Relaxed structures: Cs2NaScI6

Films of Cs2NaScI6 with (110) faces were cut to different thicknesses. Each has the bulk's composition, and bare surfaces. The in-plane lattice was held at the bulk's, and all atoms relaxed.

Cs2NaScI6 (Fm-3m), relaxed in PBEsol (GPAW):
{"group": "Fm-3m", "cell": {"a": 11.854}, "sites": [["Cs", "8c", 0.25, 0.25, 0.25], ["I", "24e", 0, 0, 0.2405], ["Na", "4b", 0, 0, 0.5], ["Sc", "4a", 0, 0, 0]]}

The (110) surface of Cs2NaScI6 (Fm-3m), 8.4 Å film, relaxed in PBEsol (GPAW):
20
Lattice="8.3822 0 0 0 11.8542 0 0 0 21.2219" pbc="T T F"
I 2.054 5.927 6.699
I 6.328 5.927 6.699
Sc 4.191 5.927 8.444
Na 4.191 0 8.513
I 4.191 3.031 8.512
I 4.191 8.823 8.512
Cs 0 3.382 8.876
Cs 0 8.472 8.876
I 1.893 0 10.472
I 6.49 0 10.472
I 2.298 5.927 10.75
I 6.084 5.927 10.75
Cs 4.191 2.545 12.345
Cs 4.191 9.31 12.345
I 0 2.896 12.71
Na 0 5.927 12.709
I 0 8.958 12.71
Sc 0 0 12.778
I 2.137 0 14.523
I 6.245 0 14.523

The (110) surface of Cs2NaScI6 (Fm-3m), 12.6 Å film, relaxed in PBEsol (GPAW):
30
Lattice="8.3822 0 0 0 11.8542 0 0 0 25.4122" pbc="T T F"
I 2.079 5.927 6.568
I 6.303 5.927 6.568
Sc 4.191 5.927 8.348
I 4.191 3.021 8.527
I 4.191 8.833 8.527
Na 4.191 0 8.576
Cs 0 3.427 8.778
Cs 0 8.427 8.778
I 2.258 5.927 10.6
I 6.124 5.927 10.6
I 1.99 0 10.665
I 6.392 0 10.665
Sc 0 0 12.706
I 0 2.85 12.706
Cs 4.191 3.04 12.706
Na 0 5.927 12.706
Cs 4.191 8.814 12.706
I 0 9.004 12.706
I 1.99 0 14.747
I 6.392 0 14.747
I 2.258 5.927 14.813
I 6.124 5.927 14.813
Cs 0 3.427 16.634
Cs 0 8.427 16.634
Na 4.191 0 16.836
I 4.191 3.021 16.885
I 4.191 8.833 16.885
Sc 4.191 5.927 17.065
I 2.079 5.927 18.844
I 6.303 5.927 18.844

The (110) surface of Cs2NaScI6 (Fm-3m), 16.8 Å film, relaxed in PBEsol (GPAW):
40
Lattice="8.3822 0 0 0 11.8542 0 0 0 29.6026" pbc="T T F"
I 2.073 5.927 6.632
I 6.31 5.927 6.632
Sc 4.191 5.927 8.402
Na 4.191 0 8.521
I 4.191 3.027 8.573
I 4.191 8.827 8.573
Cs 0 3.408 8.838
Cs 0 8.446 8.838
I 1.956 0 10.56
I 6.426 0 10.56
I 2.266 5.927 10.671
I 6.116 5.927 10.671
Sc 0 0 12.653
I 0 2.851 12.727
Cs 4.191 2.98 12.662
Na 0 5.927 12.745
Cs 4.191 8.874 12.662
I 0 9.003 12.727
I 2.056 0 14.61
I 6.326 0 14.61
I 2.135 5.927 14.993
I 6.248 5.927 14.993
Na 4.191 0 16.858
Cs 0 2.947 16.941
I 4.191 3.076 16.876
I 4.191 8.778 16.876
Cs 0 8.907 16.941
Sc 4.191 5.927 16.95
I 1.925 0 18.932
I 6.457 0 18.932
I 2.235 5.927 19.043
I 6.147 5.927 19.043
Cs 4.191 2.519 20.764
Cs 4.191 9.335 20.764
I 0 2.9 21.03
I 0 8.954 21.03
Na 0 5.927 21.081
Sc 0 0 21.201
I 2.119 0 22.971
I 6.264 0 22.971
